Relaxed structures: SrPdZnGa

In SrPdZnGa, a fraction x of the Pd atoms was replaced by Ag. Every composition used one cell of 12 atoms with 3 of these sites, and the atoms and the lattice relaxed.

SrPdZnGa (Cm), relaxed in r2SCAN (our DFT code):
{"group": "Cm", "cell": {"a": 7.584, "b": 4.379, "c": 6.042, "beta": 114.71}, "sites": [["Ga", "2a", 0.3052, 0.5, 0.4155], ["Pd", "2a", 0.1916, 0, 0.5747], ["Sr", "2a", 0.0008, 0, 0.0023], ["Zn", "2a", 0.0215, 0.5, 0.5646]]}

SrPdZnGa (started in Cm), relaxed in PBEsol (our DFT code) (doubtful: it relaxed to a cell whose proportions differ from the given one's by over 8%):
{"group": "R3m", "cell": {"a": 4.355, "c": 16.252}, "sites": [["Ga", "3a", 0, 0, 0.8045], ["Pd", "3a", 0, 0, 0.1911], ["Sr", "3a", 0, 0, 0.0003], ["Zn", "3a", 0, 0, 0.5232]]}

SrPdZnGa (Cm), relaxed in vdW-DF2 (VASP):
{"group": "Cm", "cell": {"a": 7.939, "b": 4.585, "c": 6.114, "beta": 115.61}, "sites": [["Ga", "2a", 0.2954, 0.5, 0.3863], ["Pd", "2a", 0.1945, 0, 0.5836], ["Sr", "2a", 0.4971, 0.5, 0.9913], ["Zn", "2a", 0.032, 0.5, 0.5958]]}

SrPdZnGa (Cm), relaxed in HSE06 (our DFT code):
{"group": "Cm", "cell": {"a": 7.651, "b": 4.417, "c": 6.075, "beta": 114.81}, "sites": [["Ga", "2a", 0.1941, 0, 0.5822], ["Pd", "2a", 0.3092, 0.5, 0.4275], ["Sr", "2a", 0.4986, 0.5, 0.9957], ["Zn", "2a", 0.4792, 0, 0.4376]]}

Sr3AgPd2Zn3Ga3 (Cm), relaxed in PBEsol (our DFT code) (doubtful: it relaxed to a cell whose proportions differ from the given one's by over 8%):
{"group": "Cm", "cell": {"a": 7.61, "b": 13.151, "c": 5.971, "beta": 115.08}, "sites": [["Ag", "2a", 0.0329, 0.5, 0.5993], ["Ga", "2a", 0.1314, 0, 0.4082], ["Ga", "4b", 0.1397, 0.3325, 0.4111], ["Pd", "4b", 0.025, 0.1666, 0.5738], ["Sr", "2a", 0.3248, 0, 0.0004], ["Sr", "4b", 0.3387, 0.3291, 0.0047], ["Zn", "2a", 0.3562, 0.5, 0.5633], ["Zn", "4b", 0.3525, 0.1677, 0.5604]]}

Sr3AgPd2Zn3Ga3 (Cm), relaxed in vdW-DF2 (VASP):
{"group": "Cm", "cell": {"a": 8.048, "b": 13.926, "c": 6.109, "beta": 116.1}, "sites": [["Ag", "2a", 0.1305, 0, 0.3885], ["Ga", "2a", 0.0487, 0.5, 0.6188], ["Ga", "4b", 0.0342, 0.1674, 0.618], ["Pd", "4b", 0.1369, 0.3339, 0.4123], ["Sr", "2a", 0.3445, 0, 0.0068], ["Sr", "4b", 0.3309, 0.3284, 0.0052], ["Zn", "2a", 0.2997, 0.5, 0.4093], ["Zn", "4b", 0.3077, 0.1694, 0.4172]]}

Sr3AgPd2Zn3Ga3 (Cm), relaxed in HSE06 (our DFT code):
{"group": "Cm", "cell": {"a": 7.741, "b": 13.38, "c": 6.071, "beta": 115.14}, "sites": [["Ag", "2a", 0.1341, 0, 0.4022], ["Ga", "2a", 0.0334, 0.5, 0.5873], ["Ga", "4b", 0.0252, 0.1676, 0.5832], ["Pd", "4b", 0.1422, 0.3334, 0.4277], ["Sr", "2a", 0.3421, 0, 0.9972], ["Sr", "4b", 0.3261, 0.3288, 0.9905], ["Zn", "2a", 0.3126, 0.5, 0.4463], ["Zn", "4b", 0.3169, 0.1682, 0.4465]]}

Sr3Ag2PdZn3Ga3 (Cm), relaxed in PBEsol (our DFT code) (doubtful: it relaxed to a cell whose proportions differ from the given one's by over 8%):
{"group": "Cm", "cell": {"a": 7.686, "b": 13.287, "c": 5.95, "beta": 115.45}, "sites": [["Ag", "4b", 0.2992, 0.1666, 0.3978], ["Ga", "2a", 0.1907, 0, 0.5861], ["Ga", "4b", 0.1981, 0.334, 0.5882], ["Pd", "2a", 0.3077, 0.5, 0.4242], ["Sr", "2a", 0.4868, 0.5, 0.9888], ["Sr", "4b", 0.0027, 0.3387, 0.9926], ["Zn", "2a", 0.4886, 0, 0.4605], ["Zn", "4b", 0.4845, 0.3342, 0.4561]]}

Sr3Ag2PdZn3Ga3 (Cm), relaxed in vdW-DF2 (VASP):
{"group": "Cm", "cell": {"a": 8.2, "b": 14.069, "c": 6.079, "beta": 116.68}, "sites": [["Ag", "4b", 0.2932, 0.166, 0.3802], ["Ga", "2a", 0.1946, 0, 0.6251], ["Ga", "4b", 0.2117, 0.3342, 0.6208], ["Pd", "2a", 0.3032, 0.5, 0.4082], ["Sr", "2a", 0.4892, 0.5, 0.0044], ["Sr", "4b", 0.0066, 0.3392, 0.0001], ["Zn", "2a", 0.4828, 0, 0.4277], ["Zn", "4b", 0.4751, 0.3351, 0.4307]]}

SrAgZnGa (Cm), relaxed in r2SCAN (our DFT code):
{"group": "Cm", "cell": {"a": 7.734, "b": 4.466, "c": 6.073, "beta": 115.16}, "sites": [["Ag", "2a", 0.2963, 0.5, 0.3892], ["Ga", "2a", 0.1951, 0, 0.5853], ["Sr", "2a", 0.4937, 0.5, 0.981], ["Zn", "2a", 0.4958, 0, 0.4875]]}

SrAgZnGa (started in Cm), relaxed in PBEsol (our DFT code) (doubtful: it relaxed to a cell whose proportions differ from the given one's by over 8%):
{"group": "R3m", "cell": {"a": 4.438, "c": 16.258}, "sites": [["Ag", "3a", 0, 0, 0.7967], ["Ga", "3a", 0, 0, 0.196], ["Sr", "3a", 0, 0, 0.9946], ["Zn", "3a", 0, 0, 0.4935]]}

SrAgZnGa (Cm), relaxed in HSE06 (our DFT code):
{"group": "Cm", "cell": {"a": 7.831, "b": 4.52, "c": 6.123, "beta": 115.27}, "sites": [["Ag", "2a", 0.2974, 0.5, 0.3924], ["Ga", "2a", 0.1949, 0, 0.5849], ["Sr", "2a", 0.4937, 0.5, 0.981], ["Zn", "2a", 0.495, 0, 0.4847]]}
